Relaxed structures: TaCo3

In TaCo3, every Co atom was replaced by Rh or Ir. Each began in the structure of TaCo3, and the atoms and the lattice relaxed within its symmetry.

TaCo3 (Pm-3m), relaxed in PBE (Quantum ESPRESSO):
{"group": "Pm-3m", "cell": {"a": 3.631}, "sites": [["Co", "3c", 0, 0.5, 0.5], ["Ta", "1a", 0, 0, 0]]}

TaRh3 (Pm-3m), relaxed in PBE (Quantum ESPRESSO):
{"group": "Pm-3m", "cell": {"a": 3.892}, "sites": [["Rh", "3c", 0, 0.5, 0.5], ["Ta", "1a", 0, 0, 0]]}

TaIr3 (Pm-3m), relaxed in PBE (Quantum ESPRESSO):
{"group": "Pm-3m", "cell": {"a": 3.921}, "sites": [["Ir", "3c", 0, 0.5, 0.5], ["Ta", "1a", 0, 0, 0]]}

TaRh3 (Pm-3m), held on the lattice of TaCo3, relaxed in PBE (Quantum ESPRESSO):
{"group": "Pm-3m", "cell": {"a": 3.632}, "sites": [["Rh", "3c", 0, 0.5, 0.5], ["Ta", "1a", 0, 0, 0]]}

TaRh3 (Pm-3m), held on the lattice of TaCo3, relaxed in r2SCAN (VASP):
{"group": "Pm-3m", "cell": {"a": 3.602}, "sites": [["Rh", "3c", 0, 0.5, 0.5], ["Ta", "1a", 0, 0, 0]]}
